Crystal record: MgMnF6 (Fm-3m)

This crystal was derived from CaMnF6 (Fm-3m) by replacing Ca by Mg.

HSE06: hybrid DFT (our DFT code), gave the structure
r2SCAN: meta-GGA DFT (our DFT code), relaxed for itself
PBEsol+U+SOC: plane-wave DFT (VASP; U = 4 eV on Mn d, U = 5 eV on Zn d), at the HSE06 geometry

Computing times, on virtual CPUs of a shared AMD EPYC server
Method | k-points | One run
HSE06 (our DFT code) | 5×5×5 | 61 s on 2 CPUs
r2SCAN (our DFT code) | 5×5×5 | 26 s on 1 CPU
PBEsol+U+SOC (VASP) | 5×5×5 | not given
TASK (GPAW) | 5×5×5 | not given
B3PW91 (VASP) | 3×3×3 | not given
PBEsol+DMFT (w2dynamics) | 12×12×12 | not given
One run is the wall time to compute the 8-atom cell from scratch, at fixed geometry with those k-points, plus any analysis of its bands, orbitals and charges, which differs between methods. DMFT's k-points and times are for primitive cells, which can have fewer atoms, and one run covers its bands and all the iterations of its loop.

A machine-learned potential finds that this structure, once disturbed, distorts and gains at least 8 meV per atom. The formation energy's elemental references include antiferromagnetic fcc Mn. Bulk MgMnF6 was computed with parallel spins. At its relaxed geometry under PBEsol, the lower of two antiparallel starts ends within 15 meV per magnetic atom, so the true order is left open.

The crystal is cubic, Fm-3m (No. 225), with a = 7.561 Å. Its sites are F 24e (0, 0, 0.263); Mg 4a (0, 0, 0); Mn 4b (0, 0, 1/2). Mg has 6 F at 1.99 Å; Mn has 6 F at 1.79 Å.

At 0 K, PBEsol in our DFT code finds it unstable, with imaginary vibration at the zone centre (down to 57i cm⁻¹).

Property | Method and value
Band gap (eV) | HSE06 gives 5.04, r2SCAN gives 3.03, PBEsol+U+SOC gives 2.72
Formation energy (eV/atom) | HSE06 gives −2.920, r2SCAN gives −3.113
Spin moment per atom (μB) | HSE06 gives 0.38, r2SCAN gives 0.38, PBEsol+U+SOC gives 0.37
Volume per atom (Å³) | HSE06 gives 13.51, r2SCAN gives 13.44
Bulk modulus (GPa) | HSE06 gives 84, r2SCAN gives 87
Harmonic-mean electron mass (m_e) | r2SCAN gives 1.589

Dynamical mean-field theory (PBEsol+DMFT in w2dynamics; U = 6.8 eV and J = 0.76 eV on Mn d; a static U of 12 eV on F p) describes the paramagnet at 600 K. Such results depend on U and J, and a gap is typically 0.6 eV off. The paramagnet is an insulator, whose states are 74% Mn d just below the gap and 80% just above. It has a gap of about 3.2 eV and unscreened d moments of up to 2.9 μB.